Y3Fe2Mg (P4/mmm)

Y3Fe2Mg was derived from Y3Co2Zn (P4/mmm) by replacing Co by Fe, then replacing Zn by Mg.

PBEsol: plane-wave DFT (our DFT code), gave the structure
HSE06: hybrid DFT (our DFT code), relaxed for itself
optB88-vdW+SOC: plane-wave DFT (VASP), at the PBEsol geometry

Computing times, on virtual CPUs of a shared AMD EPYC server
Method | k-points | One run
PBEsol (our DFT code) | 11×11×4 | 66 s on 1 CPU
optB88-vdW+SOC (VASP) | 11×11×4 | not given
r2SCAN (our DFT code) | 11×11×4 | 72 s on 1 CPU
TASK (VASP) | 11×11×4 | not given
HSE06 (our DFT code) | 9×9×3 | 56 s on 8 CPUs
PBEsol+DMFT (w2dynamics) | 12×12×4 | not given
One run is the wall time to compute the 6-atom cell from scratch, at fixed geometry with those k-points, plus any analysis of its bands, orbitals and charges, which differs between methods. DMFT's k-points and times are for primitive cells, which can have fewer atoms, and one run covers its bands and all the iterations of its loop.

HSE06 tends to make a metal's bands too wide and its moments too large, so a GGA is often nearer to measurement. The density of states is a broadened average over interpolated bands, and can be 20% or more from the value at the Fermi level itself. Bulk Y3Fe2Mg was computed with parallel spins. At its relaxed geometry under PBEsol, one antiparallel start ends within 15 meV per magnetic atom, so the true order is left open.

data_Y3Fe2Mg
_symmetry_space_group_name_H-M 'P4/mmm'
_symmetry_Int_Tables_number 123
_cell_length_a 3.382
_cell_length_b 3.382
_cell_length_c 11.216
_cell_angle_alpha 90
_cell_angle_beta 90
_cell_angle_gamma 90
loop_
_atom_site_label
_atom_site_fract_x
_atom_site_fract_y
_atom_site_fract_z
Fe1 0.5 0.5 0.1489
Mg1 0.5 0.5 0.5
Y1 0 0 0
Y2 0 0 0.2891

At 0 K, PBEsol finds no imaginary vibration at the zone centre. In PBEsol it is unstable against its elements.

Property | Method and value
Formation energy (eV/atom) | PBEsol gives 0.095
Spin moment per atom (μB) | PBEsol gives 0.42, HSE06 gives 0.93, optB88-vdW+SOC gives 0.00
Volume per atom (Å³) | PBEsol gives 21.38
Bulk modulus (GPa) | PBEsol gives 54
Density of states at E_F (states/eV per atom) | PBEsol gives 1.49, HSE06 gives 0.48, optB88-vdW+SOC gives 0.97
Shear modulus (GPa) | PBEsol gives 23

It has no band gap in PBEsol, and the states at the Fermi level are mainly Fe d and Y d. It has none in HSE06 either. With 14×14×5 k-points in place of 11×11×4, PBEsol gives a spin moment per atom of 0.38 μB. Dynamical mean-field theory (PBEsol+DMFT in w2dynamics; U = 6.6 eV and J = 0.82 eV on Fe d) describes the paramagnet at 600 K. Such results depend on U and J. The paramagnet is a metal whose quasiparticles are damped, so its mass enhancement is rough. It has a mass enhancement of 2.0 and unscreened d moments of up to 1.1 μB.